Crystal record: WTaCAl (R3m)

WTaCAl was modelled from WTiCSi (R3m; itself made from WTiC2 by substitution) by replacing Si by Al, then replacing Ti by Ta.

The geometry is from PBE (our DFT code, 420 eV cutoff) under symmetry constraints. Values from the machine-learned potential MACE-MPA-0 follow a separate relaxation.

Computing times, on virtual CPUs of a shared Intel Xeon (Granite Rapids) server
Method | k-points | One run
PBE (our DFT code) | 13×13×13 | 52 s on 1 CPU
r2SCAN (VASP) | 13×13×13 | not given
MACE-MPA-0 | n/a | under 1 s on 1 CPU
One run is the wall time to compute the 4-atom cell from scratch, at fixed geometry with those k-points, plus any analysis of its bands, orbitals and charges, which differs between methods.

A machine-learned potential finds that this structure, once disturbed, distorts and gains at least 74 meV per atom. The density of states is a broadened average over interpolated bands, and can be 20% or more from the value at the Fermi level itself. The formation energy's elemental references include diamond-cubic C. The Fermi velocity is from interpolated bands, which at times puts it 10 to 20% too low.

data_WTaCAl
_symmetry_space_group_name_H-M 'R3m'
_symmetry_Int_Tables_number 160
_cell_length_a 3.062
_cell_length_b 3.062
_cell_length_c 21.062
_cell_angle_alpha 90
_cell_angle_beta 90
_cell_angle_gamma 120
loop_
_atom_site_label
_atom_site_fract_x
_atom_site_fract_y
_atom_site_fract_z
C1 0 0 0.2522
Al1 0 0 0.748
Ta1 0 0 0.526
W1 0 0 0.9739

Property | PBE | MACE-MPA-0
Formation energy (eV/atom) | −0.197 | −0.227
Volume per atom (Å³) | 14.25 | 14.25
Bulk modulus (GPa) | n/a | 177
Density of states at E_F (states/eV per atom) | 0.74 | n/a
Highest phonon at Γ (cm⁻¹) | 693 | 513
Mean Fermi velocity (10⁵ m/s) | 3.8 | n/a

It has no band gap in PBE, and the states at the Fermi level are mainly W d and Ta d.

At 0 K, PBE finds almost no stiffness against one strain.